Relaxed structures: Hf2TaS4Se2

In Hf2TaS4Se2, one S atom in 16 (site 2 of 2) was replaced by As or Bi. All runs used one cell of 36 atoms, in which the atoms and the lattice relaxed.

As substituting for S (site 2 of 2) in Hf2TaS4Se2 (P-3m1), 1 in 16, relaxed in r2SCAN+D3(BJ):
{"group": "P3m1", "cell": {"a": 7.165, "c": 17.897}, "sites": [["As", "1a", 0, 0, 0.258], ["Hf", "1c", "2/3", "1/3", 0.165], ["Hf", "1c", "2/3", "1/3", 0.8365], ["Hf", "3d", 0.1661, 0.3321, 0.1647], ["Hf", "3d", 0.1667, 0.3334, 0.8364], ["S", "1a", 0, 0, 0.9172], ["S", "1b", "1/3", "2/3", 0.0836], ["S", "1b", "1/3", "2/3", 0.7544], ["S", "3d", 0.3333, 0.1667, 0.7544], ["S", "3d", 0.3344, 0.1672, 0.0832], ["S", "3d", 0.5, 0, 0.9172], ["S", "3d", 0.5006, 0.0013, 0.2467], ["Se", "1a", 0, 0, 0.5873], ["Se", "1b", "1/3", "2/3", 0.4095], ["Se", "3d", 0.331, 0.1655, 0.4091], ["Se", "3d", 0.5005, 0.0009, 0.587], ["Ta", "1c", "2/3", "1/3", 0.4977], ["Ta", "3d", 0.1666, 0.3332, 0.4981]]}

As substituting for S (site 2 of 2) in Hf2TaS4Se2 (P-3m1), 1 in 16, relaxed in rVV10:
{"group": "P3m1", "cell": {"a": 7.25, "c": 17.942}, "sites": [["As", "1a", 0, 0, 0.2584], ["Hf", "1c", "2/3", "1/3", 0.164], ["Hf", "1c", "2/3", "1/3", 0.8369], ["Hf", "3d", 0.1661, 0.3321, 0.1632], ["Hf", "3d", 0.1667, 0.3333, 0.8368], ["S", "1a", 0, 0, 0.9184], ["S", "1b", "1/3", "2/3", 0.0814], ["S", "1b", "1/3", "2/3", 0.754], ["S", "3d", 0.3333, 0.1667, 0.754], ["S", "3d", 0.3347, 0.1674, 0.0812], ["S", "3d", 0.5, 0, 0.9184], ["S", "3d", 0.5005, 0.001, 0.2462], ["Se", "1a", 0, 0, 0.5897], ["Se", "1b", "1/3", "2/3", 0.4085], ["Se", "3d", 0.3313, 0.1656, 0.4082], ["Se", "3d", 0.5004, 0.0008, 0.5897], ["Ta", "1c", "2/3", "1/3", 0.4988], ["Ta", "3d", 0.1667, 0.3333, 0.4989]]}

Bi substituting for S (site 2 of 2) in Hf2TaS4Se2 (P-3m1), 1 in 16, relaxed in r2SCAN+D3(BJ):
{"group": "P3m1", "cell": {"a": 7.163, "c": 18.325}, "sites": [["Bi", "1a", 0, 0, 0.2706], ["Hf", "1c", "2/3", "1/3", 0.1606], ["Hf", "1c", "2/3", "1/3", 0.8353], ["Hf", "3d", 0.1667, 0.3333, 0.8355], ["Hf", "3d", 0.1692, 0.3384, 0.1544], ["S", "1a", 0, 0, 0.9147], ["S", "1b", "1/3", "2/3", 0.0757], ["S", "1b", "1/3", "2/3", 0.7556], ["S", "3d", 0.0009, 0.5005, 0.2381], ["S", "3d", 0.3333, 0.1666, 0.7555], ["S", "3d", 0.3351, 0.1676, 0.0784], ["S", "3d", 0.5001, 0.0002, 0.9147], ["Se", "1a", 0, 0, 0.5914], ["Se", "1b", "1/3", "2/3", 0.4172], ["Se", "3d", 0.0002, 0.5001, 0.5918], ["Se", "3d", 0.3334, 0.1667, 0.418], ["Ta", "1c", "2/3", "1/3", 0.506], ["Ta", "3d", 0.1666, 0.3332, 0.5045]]}

Bi substituting for S (site 2 of 2) in Hf2TaS4Se2 (P-3m1), 1 in 16, relaxed in rVV10:
{"group": "P3m1", "cell": {"a": 7.246, "c": 18.365}, "sites": [["Bi", "1a", 0, 0, 0.2714], ["Hf", "1c", "2/3", "1/3", 0.1602], ["Hf", "1c", "2/3", "1/3", 0.8356], ["Hf", "3d", 0.1666, 0.3333, 0.8358], ["Hf", "3d", 0.1693, 0.3386, 0.1526], ["S", "1a", 0, 0, 0.9159], ["S", "1b", "1/3", "2/3", 0.0732], ["S", "1b", "1/3", "2/3", 0.7551], ["S", "3d", 0.0017, 0.5008, 0.2379], ["S", "3d", 0.3332, 0.1666, 0.7549], ["S", "3d", 0.3357, 0.1679, 0.0765], ["S", "3d", 0.5001, 0.0003, 0.9158], ["Se", "1a", 0, 0, 0.5938], ["Se", "1b", "1/3", "2/3", 0.4161], ["Se", "3d", 0.0006, 0.5003, 0.5944], ["Se", "3d", 0.3342, 0.1671, 0.4172], ["Ta", "1c", "2/3", "1/3", 0.5074], ["Ta", "3d", 0.1666, 0.3332, 0.5052]]}
